Relaxed structures: HfS2

In HfS2, a fraction x of the S atoms was replaced by Te. Every composition used one cell of 12 atoms with 8 of these sites, and the atoms and the lattice relaxed.

Hf2TeS3 (P-3m1), relaxed in rVV10:
{"group": "P-3m1", "cell": {"a": 7.472, "c": 6.296}, "sites": [["Hf", "1a", 0, 0, 0], ["Hf", "3e", 0, 0.5, 0], ["S", "6i", 0.1672, 0.3343, 0.7759], ["Te", "2d", "1/3", "2/3", 0.3073]]}

Hf4Te5S3 (Cm), relaxed in rVV10:
{"group": "Cm", "cell": {"a": 13.374, "b": 7.721, "c": 6.667, "beta": 92.79}, "sites": [["Hf", "2a", 0.0005, 0.5, 0.0023], ["Hf", "2a", 0.0027, 0, 0.9922], ["Hf", "4b", 0.247, 0.2434, 0.9868], ["S", "2a", 0.1593, 0, 0.7866], ["S", "2a", 0.1614, 0.5, 0.7969], ["S", "2a", 0.3385, 0, 0.193], ["Te", "2a", 0.3389, 0.5, 0.2626], ["Te", "4b", 0.091, 0.2491, 0.2796], ["Te", "4b", 0.4112, 0.249, 0.7168]]}

Hf4Te7S (P3m1), relaxed in rVV10:
{"group": "P3m1", "cell": {"a": 7.926, "c": 6.757}, "sites": [["Hf", "1a", 0, 0, 0.9973], ["Hf", "3d", 0.5051, 0.0101, 0.9901], ["S", "1c", "2/3", "1/3", 0.7988], ["Te", "1b", "1/3", "2/3", 0.2518], ["Te", "3d", 0.1668, 0.3335, 0.7298], ["Te", "3d", 0.3328, 0.1664, 0.2642]]}
